Relaxed structures: Ca3Y

Hydrostatic pressure was applied to Ca3Y. The atoms and the lattice relaxed at each pressure.

Ca3Y (Cmmm), unstable to distortion according to a learned potential, relaxed in GAM (VASP):
{"group": "Cmmm", "cell": {"a": 4.128, "b": 6.083, "c": 12.444}, "sites": [["Ca", "2a", 0, 0, 0], ["Ca", "4l", 0, 0.5, 0.2596], ["Y", "2d", 0, 0, 0.5]]}

Ca3Y (Cmmm), unstable to distortion according to a learned potential, relaxed in WC (SIESTA):
{"group": "Cmmm", "cell": {"a": 4.06, "b": 5.9, "c": 12.127}, "sites": [["Ca", "2a", 0, 0, 0], ["Ca", "4l", 0, 0.5, 0.2603], ["Y", "2d", 0, 0, 0.5]]}

Ca3Y (Cmmm), at 2 GPa, relaxed in r2SCAN (VASP):
{"group": "Cmmm", "cell": {"a": 4.049, "b": 5.92, "c": 12.2}, "sites": [["Ca", "2a", 0, 0, 0], ["Ca", "4l", 0, 0.5, 0.2588], ["Y", "2d", 0, 0, 0.5]]}

Ca3Y (Cmmm), at 2 GPa, relaxed in PBEsol (GPAW):
{"group": "Cmmm", "cell": {"a": 3.934, "b": 5.827, "c": 11.96}, "sites": [["Ca", "2a", 0, 0, 0], ["Ca", "4l", 0, 0.5, 0.2581], ["Y", "2d", 0, 0, 0.5]]}

Ca3Y (Cmmm), at 2 GPa, relaxed in GAM (VASP):
{"group": "Cmmm", "cell": {"a": 3.988, "b": 5.956, "c": 12.168}, "sites": [["Ca", "2a", 0, 0, 0], ["Ca", "4l", 0, 0.5, 0.2572], ["Y", "2d", 0, 0, 0.5]]}

Ca3Y (Cmmm), at 2 GPa, relaxed in WC (SIESTA):
{"group": "Cmmm", "cell": {"a": 3.973, "b": 5.77, "c": 11.776}, "sites": [["Ca", "2a", 0, 0, 0], ["Ca", "4l", 0, 0.5, 0.2584], ["Y", "2d", 0, 0, 0.5]]}

Ca3Y (Cmmm), at 4 GPa, relaxed in r2SCAN (VASP):
{"group": "Cmmm", "cell": {"a": 3.959, "b": 5.788, "c": 11.941}, "sites": [["Ca", "2a", 0, 0, 0], ["Ca", "4l", 0, 0.5, 0.2573], ["Y", "2d", 0, 0, 0.5]]}

Ca3Y (Cmmm), at 4 GPa, relaxed in PBEsol (GPAW):
{"group": "Cmmm", "cell": {"a": 3.899, "b": 5.688, "c": 11.576}, "sites": [["Ca", "2a", 0, 0, 0], ["Ca", "4l", 0, 0.5, 0.2567], ["Y", "2d", 0, 0, 0.5]]}

Ca3Y (Cmmm), at 4 GPa, relaxed in GAM (VASP):
{"group": "Cmmm", "cell": {"a": 3.911, "b": 5.822, "c": 11.922}, "sites": [["Ca", "2a", 0, 0, 0], ["Ca", "4l", 0, 0.5, 0.2559], ["Y", "2d", 0, 0, 0.5]]}

Ca3Y (Cmmm), at 4 GPa, relaxed in WC (SIESTA):
{"group": "Cmmm", "cell": {"a": 3.912, "b": 5.655, "c": 11.483}, "sites": [["Ca", "2a", 0, 0, 0], ["Ca", "4l", 0, 0.5, 0.2569], ["Y", "2d", 0, 0, 0.5]]}

Ca3Y (Cmmm), at 6 GPa, relaxed in r2SCAN (VASP):
{"group": "Cmmm", "cell": {"a": 3.914, "b": 5.67, "c": 11.634}, "sites": [["Ca", "2a", 0, 0, 0], ["Ca", "4l", 0, 0.5, 0.2561], ["Y", "2d", 0, 0, 0.5]]}

Ca3Y (Cmmm), at 6 GPa, relaxed in PBEsol (GPAW):
{"group": "Cmmm", "cell": {"a": 3.847, "b": 5.583, "c": 11.326}, "sites": [["Ca", "2a", 0, 0, 0], ["Ca", "4l", 0, 0.5, 0.2557], ["Y", "2d", 0, 0, 0.5]]}

Ca3Y (Cmmm), at 6 GPa, relaxed in GAM (VASP):
{"group": "Cmmm", "cell": {"a": 3.86, "b": 5.707, "c": 11.693}, "sites": [["Ca", "2a", 0, 0, 0], ["Ca", "4l", 0, 0.5, 0.2549], ["Y", "2d", 0, 0, 0.5]]}

Ca3Y (Cmmm), at 6 GPa, relaxed in WC (SIESTA):
{"group": "Cmmm", "cell": {"a": 3.851, "b": 5.557, "c": 11.259}, "sites": [["Ca", "2a", 0, 0, 0], ["Ca", "4l", 0, 0.5, 0.2556], ["Y", "2d", 0, 0, 0.5]]}

Ca3Y (Cmmm), at 8 GPa, relaxed in r2SCAN (VASP):
{"group": "Cmmm", "cell": {"a": 3.878, "b": 5.577, "c": 11.347}, "sites": [["Ca", "2a", 0, 0, 0], ["Ca", "4l", 0, 0.5, 0.2552], ["Y", "2d", 0, 0, 0.5]]}

Ca3Y (Cmmm), at 8 GPa, relaxed in PBEsol (GPAW):
{"group": "Cmmm", "cell": {"a": 3.797, "b": 5.494, "c": 11.129}, "sites": [["Ca", "2a", 0, 0, 0], ["Ca", "4l", 0, 0.5, 0.2548], ["Y", "2d", 0, 0, 0.5]]}

Ca3Y (Cmmm), at 8 GPa, relaxed in GAM (VASP):
{"group": "Cmmm", "cell": {"a": 3.835, "b": 5.605, "c": 11.426}, "sites": [["Ca", "2a", 0, 0, 0], ["Ca", "4l", 0, 0.5, 0.2541], ["Y", "2d", 0, 0, 0.5]]}

Ca3Y (Cmmm), at 8 GPa, relaxed in WC (SIESTA):
{"group": "Cmmm", "cell": {"a": 3.805, "b": 5.466, "c": 11.062}, "sites": [["Ca", "2a", 0, 0, 0], ["Ca", "4l", 0, 0.5, 0.2545], ["Y", "2d", 0, 0, 0.5]]}
